Relaxed structures: ScHf5N4

In ScHf5N4, every Sc atom was replaced by In, La, Er or Bi. Each began in the structure of ScHf5N4, and the atoms and the lattice relaxed within its symmetry.

ScHf5N4 (C2/m), relaxed in PBEsol (VASP):
{"group": "C2/m", "cell": {"a": 13.583, "b": 3.203, "c": 6.431, "beta": 104.12}, "sites": [["Hf", "2c", 0, 0, 0.5], ["Hf", "4i", 0.1627, 0.5, 0.8448], ["Hf", "4i", 0.1691, 0.5, 0.3207], ["N", "4i", 0.004, 0.5, 0.2545], ["N", "4i", 0.1676, 0, 0.0835], ["Sc", "2a", 0, 0, 0]]}

InHf5N4 (C2/m), relaxed in PBEsol (VASP):
{"group": "C2/m", "cell": {"a": 14.046, "b": 3.191, "c": 6.35, "beta": 102.54}, "sites": [["Hf", "2c", 0, 0, 0.5], ["Hf", "4i", 0.1672, 0.5, 0.84], ["Hf", "4i", 0.1693, 0.5, 0.3287], ["In", "2a", 0, 0, 0], ["N", "4i", 0.0013, 0.5, 0.2548], ["N", "4i", 0.1669, 0, 0.0813]]}

LaHf5N4 (C2/m), relaxed in PBEsol (VASP):
{"group": "C2/m", "cell": {"a": 13.984, "b": 3.262, "c": 6.773, "beta": 104.97}, "sites": [["Hf", "2c", 0, 0, 0.5], ["Hf", "4i", 0.162, 0.5, 0.8517], ["Hf", "4i", 0.1757, 0.5, 0.3208], ["La", "2a", 0, 0, 0], ["N", "4i", 0.0119, 0.5, 0.291], ["N", "4i", 0.1814, 0, 0.0956]]}

BiHf5N4 (C2/m), unstable to distortion according to a learned potential, relaxed in PBEsol (VASP):
{"group": "C2/m", "cell": {"a": 16.485, "b": 3.138, "c": 6.179, "beta": 101.43}, "sites": [["Bi", "2a", 0, 0, 0], ["Hf", "2c", 0, 0, 0.5], ["Hf", "4i", 0.1717, 0.5, 0.3321], ["Hf", "4i", 0.1737, 0.5, 0.8454], ["N", "4i", 0.0887, 0.5, 0.5445], ["N", "4i", 0.1923, 0, 0.1019]]}

BiHf5N4 (C2/m), held on the lattice of ScHf5N4, relaxed in r2SCAN (VASP):
{"group": "C2/m", "cell": {"a": 13.6, "b": 3.223, "c": 6.496, "beta": 104.27}, "sites": [["Bi", "2a", 0, 0, 0], ["Hf", "2c", 0, 0, 0.5], ["Hf", "4i", 0.1527, 0.5, 0.853], ["Hf", "4i", 0.1812, 0.5, 0.3245], ["N", "4i", 0.0331, 0.5, 0.3245], ["N", "4i", 0.1931, 0, 0.1177]]}

BiHf5N4 (C2/m), held on the lattice of ScHf5N4, relaxed in PBEsol (VASP):
{"group": "C2/m", "cell": {"a": 13.583, "b": 3.203, "c": 6.431, "beta": 104.12}, "sites": [["Bi", "2a", 0, 0, 0], ["Hf", "2c", 0, 0, 0.5], ["Hf", "4i", 0.1614, 0.5, 0.8455], ["Hf", "4i", 0.1768, 0.5, 0.3253], ["N", "4i", 0.0138, 0.5, 0.2897], ["N", "4i", 0.1788, 0, 0.0987]]}
